Relaxed structures: ThGa2

In strained ThGa2, one Ga atom in 16 was replaced by Si or Pb. All runs used one cell of 24 atoms, in which the atoms and the lattice normal to the strained plane relaxed.

ThGa2 (P6/mmm), under -0.75% of biaxial strain in the (0001) plane, relaxed in PBEsol:
{"group": "P6/mmm", "cell": {"a": 4.188, "c": 4.222}, "sites": [["Ga", "2d", "1/3", "2/3", 0.5], ["Th", "1a", 0, 0, 0]]}

ThGa2 (P6/mmm), under -0.75% of biaxial strain in the (0001) plane, relaxed in r2SCAN:
{"group": "P6/mmm", "cell": {"a": 4.188, "c": 4.33}, "sites": [["Ga", "2d", "1/3", "2/3", 0.5], ["Th", "1a", 0, 0, 0]]}

Si substituting for Ga in ThGa2 (P6/mmm), under -0.75% of biaxial strain in the (0001) plane, 1 in 16, relaxed in PBEsol:
{"group": "P-6m2", "cell": {"a": 8.377, "c": 8.412}, "sites": [["Ga", "1b", 0, 0, 0.5], ["Ga", "1e", "2/3", "1/3", 0], ["Ga", "1f", "2/3", "1/3", 0.5], ["Ga", "3j", 0.1662, 0.3325, 0], ["Ga", "3j", 0.5002, 0.0003, 0], ["Ga", "3k", 0.1666, 0.3331, 0.5], ["Ga", "3k", 0.5, 0.0001, 0.5], ["Si", "1a", 0, 0, 0], ["Th", "2h", "1/3", "2/3", 0.2499], ["Th", "6n", 0.3311, 0.1656, 0.2485]]}

Si substituting for Ga in ThGa2 (P6/mmm), under -0.75% of biaxial strain in the (0001) plane, 1 in 16, relaxed in r2SCAN:
{"group": "P-6m2", "cell": {"a": 8.377, "c": 8.634}, "sites": [["Ga", "1b", 0, 0, 0.5], ["Ga", "1e", "2/3", "1/3", 0], ["Ga", "1f", "2/3", "1/3", 0.5], ["Ga", "3j", 0.1661, 0.3323, 0], ["Ga", "3j", 0.5002, 0.0004, 0], ["Ga", "3k", 0.1666, 0.3331, 0.5], ["Ga", "3k", 0.5, 0, 0.5], ["Si", "1a", 0, 0, 0], ["Th", "2h", "1/3", "2/3", 0.2497], ["Th", "6n", 0.3315, 0.1658, 0.2483]]}

Pb substituting for Ga in ThGa2 (P6/mmm), under -0.75% of biaxial strain in the (0001) plane, 1 in 16, relaxed in PBEsol:
{"group": "P-6m2", "cell": {"a": 8.377, "c": 8.537}, "sites": [["Ga", "1b", 0, 0, 0.5], ["Ga", "1e", "2/3", "1/3", 0], ["Ga", "1f", "2/3", "1/3", 0.5], ["Ga", "3j", 0.1776, 0.3552, 0], ["Ga", "3j", 0.5029, 0.0059, 0], ["Ga", "3k", 0.0004, 0.5002, 0.5], ["Ga", "3k", 0.1661, 0.3321, 0.5], ["Pb", "1a", 0, 0, 0], ["Th", "2h", "1/3", "2/3", 0.2536], ["Th", "6n", 0.3396, 0.1698, 0.2535]]}

Pb substituting for Ga in ThGa2 (P6/mmm), under -0.75% of biaxial strain in the (0001) plane, 1 in 16, relaxed in r2SCAN:
{"group": "P-6m2", "cell": {"a": 8.377, "c": 8.758}, "sites": [["Ga", "1b", 0, 0, 0.5], ["Ga", "1e", "2/3", "1/3", 0], ["Ga", "1f", "2/3", "1/3", 0.5], ["Ga", "3j", 0.1778, 0.3557, 0], ["Ga", "3j", 0.503, 0.006, 0], ["Ga", "3k", 0.0004, 0.5002, 0.5], ["Ga", "3k", 0.1661, 0.3322, 0.5], ["Pb", "1a", 0, 0, 0], ["Th", "2h", "1/3", "2/3", 0.2535], ["Th", "6n", 0.3394, 0.1697, 0.2542]]}
